Relaxed structures: Sr3Bi2

Films of Sr3Bi2 were cut with (0001) or (10-11) faces. Each has the bulk's composition, and bare surfaces. The in-plane lattice was held at the bulk's, and all atoms relaxed.

Sr3Bi2 (R-3c), relaxed in HSE06:
{"group": "R-3c", "cell": {"a": 8.57, "c": 21.851}, "sites": [["Bi", "12c", 0, 0, 0.1415], ["Sr", "18e", 0, 0.2874, 0.75]]}

The (0001) surface of Sr3Bi2 (R-3c), 10.8 Å film, relaxed in HSE06:
15
Lattice="8.5695 0 0 -4.2847 7.4214 0 0 0 22.7063" pbc="T T F"
Sr 5.713 0 7.921
Sr 1.428 2.474 7.921
Sr -2.857 4.948 7.921
Bi 0 0 9.312
Bi 4.285 2.474 9.312
Bi 0 4.948 9.312
Sr 2.856 0 11.353
Sr -1.428 2.474 11.353
Sr 2.857 4.948 11.353
Bi 0 0 13.394
Bi 4.285 2.474 13.394
Bi 0 4.948 13.394
Sr 5.713 0 14.785
Sr 1.428 2.474 14.785
Sr -2.857 4.948 14.785

The (0001) surface of Sr3Bi2 (R-3c), 10.8 Å film, relaxed in PBEsol:
15
Lattice="8.4908 0 0 -4.2454 7.3532 0 0 0 22.7063" pbc="T T F"
Sr 5.66 0 7.944
Sr 1.415 2.451 7.944
Sr -2.83 4.902 7.944
Bi 0 0 9.355
Bi 4.245 2.451 9.355
Bi 0 4.902 9.355
Sr 2.83 0 11.353
Sr -1.415 2.451 11.353
Sr 2.83 4.902 11.353
Bi 0 0 13.352
Bi 4.245 2.451 13.351
Bi 0 4.902 13.351
Sr 5.66 0 14.762
Sr 1.415 2.451 14.762
Sr -2.83 4.902 14.762

The (0001) surface of Sr3Bi2 (R-3c), 10.8 Å film, relaxed in r2SCAN:
15
Lattice="8.5756 0 0 -4.2878 7.4267 0 0 0 22.7063" pbc="T T F"
Sr 5.717 0 7.915
Sr 1.429 2.476 7.915
Sr -2.859 4.951 7.915
Bi 0 0 9.309
Bi 4.288 2.476 9.309
Bi 0 4.951 9.309
Sr 2.859 0 11.353
Sr -1.429 2.476 11.353
Sr 2.859 4.951 11.353
Bi 0 0 13.398
Bi 4.288 2.476 13.398
Bi 0 4.951 13.398
Sr 5.717 0 14.791
Sr 1.429 2.476 14.791
Sr -2.859 4.951 14.791

The (10-11) surface of Sr3Bi2 (R-3c), 10.4 Å film, relaxed in HSE06:
15
Lattice="8.5695 0 0 -4.2847 7.6933 0 0 0 22.9058" pbc="T T F"
Bi 0.019 3.591 7.612
Sr -1.892 6.12 7.77
Sr 3.185 3.295 7.961
Bi 4.28 0.586 9.246
Sr 7.45 1.121 9.352
Bi 4.197 5.606 10.158
Sr 0.721 5.113 10.684
Sr 2.002 0.13 11.453
Sr 5.005 2.84 12.222
Bi -0.088 2.347 12.748
Sr 3.165 6.832 13.554
Bi -0.004 7.367 13.66
Sr -1.1 4.658 14.945
Sr 2.393 1.832 15.136
Bi 4.303 4.362 15.294

The (10-11) surface of Sr3Bi2 (R-3c), 10.4 Å film, relaxed in PBEsol:
15
Lattice="8.4908 0 0 -4.2454 7.5765 0 0 0 22.9058" pbc="T T F"
Bi 0.023 3.557 7.648
Sr -1.91 6.048 7.805
Sr 3.17 3.247 7.98
Bi 4.257 0.569 9.272
Sr 7.396 1.122 9.407
Bi 4.151 5.511 10.182
Sr 0.707 5.033 10.693
Sr 1.986 0.128 11.453
Sr 4.953 2.799 12.213
Bi -0.094 2.322 12.724
Sr 3.151 6.71 13.499
Bi 0.011 7.263 13.634
Sr -1.076 4.585 14.926
Sr 2.335 1.784 15.1
Bi 4.268 4.275 15.258

The (10-11) surface of Sr3Bi2 (R-3c), 10.4 Å film, relaxed in r2SCAN:
15
Lattice="8.5756 0 0 -4.2878 7.6874 0 0 0 22.9058" pbc="T T F"
Bi 0.021 3.587 7.624
Sr -1.896 6.116 7.767
Sr 3.194 3.294 7.948
Bi 4.28 0.586 9.247
Sr 7.453 1.112 9.351
Bi 4.195 5.598 10.161
Sr 0.727 5.11 10.69
Sr 1.998 0.13 11.453
Sr 5.015 2.836 12.216
Bi -0.092 2.348 12.745
Sr 3.165 6.834 13.555
Bi -0.008 7.36 13.659
Sr -1.094 4.653 14.957
Sr 2.392 1.831 15.139
Bi 4.309 4.36 15.282
